Relaxed structures: W2AuAl5

In W2AuAl5, one Au atom in 4 was replaced by Li or Zn. All runs used one cell of 32 atoms, in which the atoms and the lattice relaxed.

Li substituting for Au in W2AuAl5 (P4/mmm), 1 in 4, relaxed in PBE (GPAW):
{"group": "I4/mmm", "cell": {"a": 7.731, "c": 16.578}, "sites": [["Al", "8f", 0.25, 0.25, 0.25], ["Al", "16n", 0, 0.2469, 0.1223], ["Al", "16n", 0, 0.2512, 0.3788], ["Au", "2b", 0, 0, 0.5], ["Au", "4c", 0, 0.5, 0], ["Li", "2a", 0, 0, 0], ["W", "4d", 0, 0.5, 0.25], ["W", "4e", 0, 0, 0.252], ["W", "8h", 0.2395, 0.2395, 0]]}

Zn substituting for Au in W2AuAl5 (P4/mmm), 1 in 4, relaxed in PBE (GPAW):
{"group": "I4/mmm", "cell": {"a": 7.744, "c": 16.577}, "sites": [["Al", "8f", 0.25, 0.25, 0.25], ["Al", "16n", 0, 0.2491, 0.1242], ["Al", "16n", 0, 0.251, 0.3795], ["Au", "2b", 0, 0, 0.5], ["Au", "4c", 0, 0.5, 0], ["W", "4d", 0, 0.5, 0.25], ["W", "4e", 0, 0, 0.2525], ["W", "8h", 0.2374, 0.2374, 0], ["Zn", "2a", 0, 0, 0]]}
